Crystal record: AuPd2In (F-43m)

This crystal was modelled from AgCu2Sn (F-43m; itself made from Cu3Sn by substitution) by replacing Cu by Au, then replacing Sn by In, then replacing Au by Pd, then replacing Ag by Au.

Method
We optimised the atoms and lattice with plane-wave PBEsol in VASP, keeping the symmetry. For comparison we relaxed it with the machine-learned potential PET-OMat-S.

Computing times, on virtual CPUs of a shared server
Method | k-points | One run
PBEsol (VASP) | 11×11×11 | 40 s on 1 CPU
PET-OMat-S | n/a | under 1 s on 1 CPU
One run is the wall time to compute the 4-atom cell from scratch, at fixed geometry with those k-points, plus any analysis of its bands, orbitals and charges, which differs between methods.

A machine-learned potential finds that this structure, once disturbed, distorts and gains at least 49 meV per atom. The density of states is a broadened average over interpolated bands, and can be 20% or more from the value at the Fermi level itself. The Fermi velocity is from interpolated bands, which at times puts it 10 to 20% too low.

Structure
{"space_group": "F-43m (No. 216)", "abc_angstrom": [6.402, 6.402, 6.402], "angles": [90, 90, 90], "sites": [["Pd", "4b", 0, 0, 0.5], ["Pd", "4d", 0.25, 0.25, 0.75], ["Au", "4c", 0.25, 0.25, 0.25], ["In", "4a", 0, 0, 0]]}

Properties
Property | Method and value
Formation energy (eV/atom) | PBEsol gives −0.337, PET-OMat-S gives −0.335
Volume per atom (Å³) | PBEsol gives 16.40, PET-OMat-S gives 17.27
Density of states at E_F (states/eV per atom) | PBEsol gives 0.37
Mean Fermi velocity (10⁵ m/s) | PBEsol gives 9.8

It has no band gap in PBEsol.

Stability
At 0 K, PET-OMat-S finds it unstable against strain.